Y2NiSiS6 (P4/mmm)

Y2NiSiS6 was modelled from La2NiSiS6 (P4/mmm; itself made from LaCoO3 by substitution) by replacing La by Y.

How was it computed?
PBEsol: plane-wave DFT, gave the structure
MACE-MPA-0: machine-learned potential, relaxed for itself
r2SCAN: meta-GGA DFT, relaxed for itself

Computing times, on virtual CPUs of a shared Intel Xeon (Granite Rapids) server
Method | k-points | One run
PBEsol | 7×7×4 | 53 s on 1 CPU
r2SCAN | 7×7×4 | 2.1 min on 1 CPU
MACE-MPA-0 | n/a | under 1 s on 1 CPU
One run is the wall time to compute the 10-atom cell from scratch, at fixed geometry with those k-points, plus any analysis of its bands, orbitals and charges, which differs between methods.

A machine-learned potential finds that this structure, once disturbed, distorts and gains at least 339 meV per atom. The density of states is a broadened average over interpolated bands, and can be 20% or more from the value at the Fermi level itself. The properties listed below are for a state with no moment on Ni. The formation energy's elemental references include the S8 molecule.

Where are the atoms?
{"space_group": "P4/mmm (No. 123)", "abc_angstrom": [4.457, 4.457, 9.019], "angles": [90, 90, 90], "sites": [["Si", "1b", 0, 0, 0.5], ["S", "2g", 0, 0, 0.2498], ["S", "2f", 0, 0.5, 0], ["S", "2e", 0, 0.5, 0.5], ["Ni", "1a", 0, 0, 0], ["Y", "2h", 0.5, 0.5, 0.221]]}

What does the calculation predict?
Property | Method and value
Formation energy (eV/atom) | PBEsol gives −0.936, MACE-MPA-0 gives −0.858, r2SCAN gives −1.012
Volume per atom (Å³) | PBEsol gives 17.92, MACE-MPA-0 gives 18.98, r2SCAN gives 18.49
Density of states at E_F (states/eV per atom) | PBEsol gives 0.36, r2SCAN gives 0.32
Highest phonon at Γ (cm⁻¹) | PBEsol gives 429, MACE-MPA-0 gives 339

It has no band gap in PBEsol.

What is known of its stability?
At 0 K, PBEsol finds it unstable, with imaginary vibration at the zone centre (down to 160i cm⁻¹).